Relaxed structures: Cd2Hg2SeS2Te

In Cd2Hg2SeS2Te, a fraction x of the Cd atoms was replaced by Zn. Every composition used one cell of 8 atoms with 2 of these sites, and the atoms and the lattice relaxed.

Cd2Hg2SeS2Te (Pm), relaxed in N12 (VASP):
{"group": "Pm", "cell": {"a": 7.063, "b": 4.31, "c": 7.482, "beta": 90.09}, "sites": [["Cd", "1a", 0.9871, 0, 0.3405], ["Cd", "1b", 0.0307, 0.5, 0.8252], ["Hg", "1a", 0.482, 0, 0.6472], ["Hg", "1b", 0.4996, 0.5, 0.1853], ["S", "1a", 0.1201, 0, 0.6597], ["S", "1a", 0.6254, 0, 0.335], ["Se", "1b", 0.12, 0.5, 0.1726], ["Te", "1b", 0.6318, 0.5, 0.8344]]}

ZnCdHg2SeS2Te (Pm), relaxed in PBEsol (our DFT code):
{"group": "Pm", "cell": {"a": 6.976, "b": 4.174, "c": 7.278, "beta": 90.08}, "sites": [["Cd", "1a", 0.9864, 0, 0.6589], ["Hg", "1a", 0.47, 0, 0.3454], ["Hg", "1b", 0.5009, 0.5, 0.8217], ["S", "1a", 0.1107, 0, 0.3233], ["S", "1a", 0.6232, 0, 0.6614], ["Se", "1b", 0.1206, 0.5, 0.8448], ["Te", "1b", 0.654, 0.5, 0.1704], ["Zn", "1b", 0.0309, 0.5, 0.174]]}

ZnCdHg2SeS2Te (Pm), relaxed in N12 (VASP):
{"group": "Pm", "cell": {"a": 7.004, "b": 4.194, "c": 7.321, "beta": 90.08}, "sites": [["Cd", "1a", 0.9864, 0, 0.6594], ["Hg", "1a", 0.4728, 0, 0.3444], ["Hg", "1b", 0.4997, 0.5, 0.8214], ["S", "1a", 0.1116, 0, 0.3238], ["S", "1a", 0.6239, 0, 0.6613], ["Se", "1b", 0.1191, 0.5, 0.8457], ["Te", "1b", 0.6535, 0.5, 0.1689], ["Zn", "1b", 0.0296, 0.5, 0.175]]}

Zn2Hg2SeS2Te (Pm), relaxed in r2SCAN (our DFT code):
{"group": "Pm", "cell": {"a": 6.921, "b": 4.143, "c": 7.141, "beta": 90.13}, "sites": [["Hg", "1a", 0.4708, 0, 0.6447], ["Hg", "1b", 0.4916, 0.5, 0.1867], ["S", "1a", 0.107, 0, 0.6615], ["S", "1a", 0.6515, 0, 0.3334], ["Se", "1b", 0.109, 0.5, 0.1737], ["Te", "1b", 0.6499, 0.5, 0.8322], ["Zn", "1a", 0.9889, 0, 0.343], ["Zn", "1b", 0.0278, 0.5, 0.8248]]}

Zn2Hg2SeS2Te (Pm), relaxed in PBEsol (our DFT code):
{"group": "Pm", "cell": {"a": 6.867, "b": 4.101, "c": 7.108, "beta": 90.1}, "sites": [["Hg", "1a", 0.4711, 0, 0.6444], ["Hg", "1b", 0.4911, 0.5, 0.1886], ["S", "1a", 0.1074, 0, 0.6603], ["S", "1a", 0.6501, 0, 0.3342], ["Se", "1b", 0.1086, 0.5, 0.1723], ["Te", "1b", 0.65, 0.5, 0.8343], ["Zn", "1a", 0.9893, 0, 0.3424], ["Zn", "1b", 0.0291, 0.5, 0.8235]]}

Zn2Hg2SeS2Te (Pm), relaxed in N12 (VASP):
{"group": "Pm", "cell": {"a": 6.889, "b": 4.12, "c": 7.155, "beta": 90.14}, "sites": [["Hg", "1a", 0.4739, 0, 0.6458], ["Hg", "1b", 0.4911, 0.5, 0.1883], ["S", "1a", 0.1078, 0, 0.6596], ["S", "1a", 0.6507, 0, 0.3352], ["Se", "1b", 0.1075, 0.5, 0.1716], ["Te", "1b", 0.6492, 0.5, 0.8355], ["Zn", "1a", 0.9892, 0, 0.3425], ["Zn", "1b", 0.0272, 0.5, 0.8215]]}
